Crystal record: ScAlF6 (R-3)

This crystal was built from GaF3 (R-3c) by replacing 50% of the Ga by Al in an ordered pattern, then replacing Ga by Sc.

How was it computed?
We optimised the atoms and lattice with plane-wave PBE in VASP, keeping the symmetry. We then ran rSCAN (GPAW) on the result. For comparison we relaxed it with the machine-learned potential SevenNet-l3i5.

Computing times, on virtual CPUs of a shared server
Method | k-points | One run
PBE (VASP) | 9×9×9 | not given
rSCAN (GPAW) | 9×9×9 | 4.3 min on 8 CPUs
SevenNet-l3i5 | n/a | 1.4 s on 1 CPU
One run is the wall time to compute the 8-atom cell from scratch, at fixed geometry with those k-points, plus any analysis of its bands, orbitals and charges, which differs between methods.

The relaxed crystal lies within 0.1 Å of the higher symmetry Fm-3m. In a test of crystals so near a higher symmetry, about one in twenty had stopped over 1 meV per atom short of its minimum.

What does the calculation predict?
Property | Method and value
Band gap (eV) | PBE gives 6.44, rSCAN gives 7.12
Formation energy (eV/atom) | PBE gives −3.762
Volume per atom (Å³) | PBE gives 14.32, SevenNet-l3i5 gives 14.39

In PBE the gap is direct; the valence edge is mainly F p; the conduction edge is mainly Sc d.

What is known of its stability?
At 0 K, SevenNet-l3i5 finds a vibration that is very soft or unstable.

Where are the atoms?
The crystal is trigonal, R-3 (No. 148, hexagonal axes), with a = 5.451 Å, c = 13.354 Å. Its sites are F 18f (0.1811, 0.3511, 0.0878); Al 3b (0, 0, 1/2); Sc 3a (0, 0, 0). Sc has 6 F at 2.03 Å; Al has 6 F at 1.83 Å.